Relaxed structures: HfZr3S2Se6

In HfZr3S2Se6, every Hf atom was replaced by Ti, V or Sn. Each began in the structure of HfZr3S2Se6, and the atoms and the lattice relaxed within its symmetry.

VZr3S2Se6 (Pm), held on the lattice of HfZr3S2Se6, spin-polarized, relaxed in PBE+D3(BJ) (VASP):
{"group": "Pm", "cell": {"a": 6.411, "b": 3.707, "c": 11.983, "beta": 90.01}, "sites": [["S", "1a", 0.3554, 0, 0.3913], ["S", "1b", 0.8332, 0.5, 0.8792], ["Se", "1a", 0.3326, 0, 0.8635], ["Se", "1a", 0.6533, 0, 0.6209], ["Se", "1a", 0.6643, 0, 0.1341], ["Se", "1b", 0.1673, 0.5, 0.1335], ["Se", "1b", 0.1798, 0.5, 0.6275], ["Se", "1b", 0.8191, 0.5, 0.3666], ["V", "1b", 0.4937, 0.5, 0.4927], ["Zr", "1a", 0.0027, 0, 0.4961], ["Zr", "1a", 0.9967, 0, 0.9969], ["Zr", "1b", 0.502, 0.5, 0.9978]]}
